Relaxed structures: NiV2S4

Shear strain was applied to NiV2S4 between [100] and [010]. The strain is the decrease of the right angle between them, in hundredths of a radian. Indices refer to the conventional cell of the ordered crystal (C2/m). Only the atoms relaxed in the strained cells.

NiV2S4 (C2/m), relaxed in PBE (VASP):
{"group": "C2/m", "cell": {"a": 12.201, "b": 3.229, "c": 5.853, "beta": 115.95}, "sites": [["Ni", "2a", 0, 0, 0], ["S", "4i", 0.1076, 0, 0.4467], ["S", "4i", 0.1386, 0.5, 0.98], ["V", "4i", 0.2423, 0.5, 0.6909]]}

NiV2S4 (C2/m), relaxed in optB88-vdW (CP2K):
{"group": "C2/m", "cell": {"a": 12.224, "b": 3.245, "c": 5.849, "beta": 116.0}, "sites": [["Ni", "2a", 0, 0, 0], ["S", "4i", 0.108, 0, 0.4482], ["S", "4i", 0.1379, 0.5, 0.9794], ["V", "4i", 0.2422, 0.5, 0.691]]}

NiV2S4 (C2/m), +1.12% shear strain between [100] and [010], relaxed in PBE (VASP):
{"group": "P-1", "cell": {"a": 3.229, "b": 5.852, "c": 6.293, "alpha": 115.02, "beta": 104.22, "gamma": 90.28}, "sites": [["Ni", "1a", 0, 0, 0], ["S", "2i", 0.1115, 0.4467, 0.2152], ["S", "2i", 0.3605, 0.0199, 0.7227], ["V", "2i", 0.2571, 0.3091, 0.5155]]}

NiV2S4 (C2/m), +1.12% shear strain between [100] and [010], relaxed in optB88-vdW (CP2K):
{"group": "P-1", "cell": {"a": 3.246, "b": 5.849, "c": 6.306, "alpha": 115.07, "beta": 104.27, "gamma": 90.28}, "sites": [["Ni", "1a", 0, 0, 0], ["S", "2i", 0.1117, 0.4481, 0.216], ["S", "2i", 0.3612, 0.0205, 0.7242], ["V", "2i", 0.2575, 0.309, 0.5157]]}

NiV2S4 (C2/m), +2.25% shear strain between [100] and [010], relaxed in PBE (VASP):
{"group": "P-1", "cell": {"a": 3.229, "b": 5.852, "c": 6.276, "alpha": 115.02, "beta": 103.61, "gamma": 90.56}, "sites": [["Ni", "1a", 0, 0, 0], ["S", "2i", 0.1154, 0.4466, 0.2151], ["S", "2i", 0.3595, 0.0198, 0.7225], ["V", "2i", 0.2564, 0.3092, 0.5155]]}

NiV2S4 (C2/m), +2.25% shear strain between [100] and [010], relaxed in optB88-vdW (CP2K):
{"group": "P-1", "cell": {"a": 3.246, "b": 5.849, "c": 6.289, "alpha": 115.06, "beta": 103.66, "gamma": 90.57}, "sites": [["Ni", "1a", 0, 0, 0], ["S", "2i", 0.1155, 0.4481, 0.2159], ["S", "2i", 0.3601, 0.0205, 0.724], ["V", "2i", 0.2568, 0.309, 0.5157]]}

NiV2S4 (C2/m), +3.38% shear strain between [100] and [010], relaxed in PBE (VASP):
{"group": "P-1", "cell": {"a": 3.229, "b": 5.852, "c": 6.259, "alpha": 115.02, "beta": 103.0, "gamma": 90.85}, "sites": [["Ni", "1a", 0, 0, 0], ["S", "2i", 0.1193, 0.4465, 0.215], ["S", "2i", 0.3584, 0.0197, 0.7221], ["V", "2i", 0.2558, 0.3092, 0.5155]]}

NiV2S4 (C2/m), +3.38% shear strain between [100] and [010], relaxed in optB88-vdW (CP2K):
{"group": "P-1", "cell": {"a": 3.246, "b": 5.849, "c": 6.271, "alpha": 115.06, "beta": 103.05, "gamma": 90.85}, "sites": [["Ni", "1a", 0, 0, 0], ["S", "2i", 0.1194, 0.4479, 0.2157], ["S", "2i", 0.359, 0.0203, 0.7236], ["V", "2i", 0.256, 0.309, 0.5157]]}
